Computed properties of Ba2MnCrP4O14 (P1)

This crystal was derived from BaCrP2O7 (P-1) by replacing 50% of the Cr by Mn in an ordered pattern.

The geometry is from HSE06 (VASP, 520 eV cutoff). Single-point runs followed with G0W0@r2SCAN (VASP).

Computing times, on virtual CPUs of a shared Intel Xeon server
Method | k-points | One run
HSE06 (VASP) | 3×2×2 | not given
r2SCAN (VASP) | 4×3×3 | not given
G0W0@r2SCAN (VASP) | 2×2×2 | not given
PBEsol+DMFT (w2dynamics) | 6×6×6 | 36 min on 16 CPUs
One run is the wall time to compute the 22-atom cell from scratch, at fixed geometry with those k-points, plus any analysis of its bands, orbitals and charges, which differs between methods. Semilocal runs correct the energies, forces and stresses of HSE06 (VASP) for a coarse k-mesh, and a single run's time leaves them out. DMFT's k-points and times are for primitive cells, which can have fewer atoms, and one run covers its bands and all the iterations of its loop.

The G0W0@r2SCAN gap is rough, as its basis and k-mesh aren't fully converged. The formation energy's elemental references include antiferromagnetic fcc Mn and orthorhombic P. The HSE06 k-mesh is coarse, which can put its gap about 0.1 eV off. Bulk Ba2MnCrP4O14 was computed with parallel spins. At its relaxed geometry under PBEsol, one antiparallel start ends within 15 meV per magnetic atom, so the true order is left open.

The crystal is triclinic (P1). Its primitive cell in fractional coordinates:
a, b, c = 5.406, 7.413, 7.605 Å; α, β, γ = 76.96°, 90.87°, 85.7°
O 0.0815 0.6104 0.2989
O 0.9186 0.391 0.6953
O 0.0897 0.6689 0.9103
O 0.9122 0.3213 0.1013
O 0.2224 0.9825 0.7564
O 0.7756 0.0038 0.2382
O 0.2669 0.874 0.0911
O 0.7306 0.1296 0.9065
O 0.2833 0.8487 0.4266
O 0.7169 0.1482 0.5738
O 0.4571 0.2714 0.1114
O 0.5438 0.7201 0.8966
O 0.4542 0.3794 0.6989
O 0.5469 0.6244 0.2933
P 0.2847 0.8145 0.9013
P 0.717 0.1809 0.1019
P 0.297 0.7348 0.2866
P 0.7031 0.2671 0.7105
Mn 0.1958 0.3802 0.9022
Cr 0.8063 0.6461 0.1008
Ba 0.2111 0.2245 0.4338
Ba 0.7852 0.7782 0.5644

Band gap (eV): HSE06 gives 4.23, G0W0@r2SCAN gives 5.19
Formation energy (eV/atom): HSE06 gives −2.682
Spin moment per atom (μB): HSE06 gives 0.41
Volume per atom (Å³): HSE06 gives 13.45

N12 typically makes a semiconductor's gap 0.9 eV too narrow. N12 in the program VASP disagrees on the band gap, giving 0.98 eV. PBEsol in the program Quantum ESPRESSO disagrees on the band gap, giving 1.10 eV. Dynamical mean-field theory (PBEsol+DMFT in w2dynamics; U = 5.7 eV and J = 0.7 eV on Cr d; U = 6.8 eV and J = 0.76 eV on Mn d; a static U of 8 eV on O p and 2 eV on P p) describes the paramagnet at 600 K. Such results depend on U and J, and a gap is typically 0.6 eV off. The paramagnet is an insulator, whose states are 76% Mn and Cr d just below the gap and 83% just above. It has a gap of about 3.8 eV and unscreened d moments of up to 4.9 μB.

At 0 K, the machine-learned potential SevenNet-0 finds no imaginary vibration in a supercell of 44 atoms.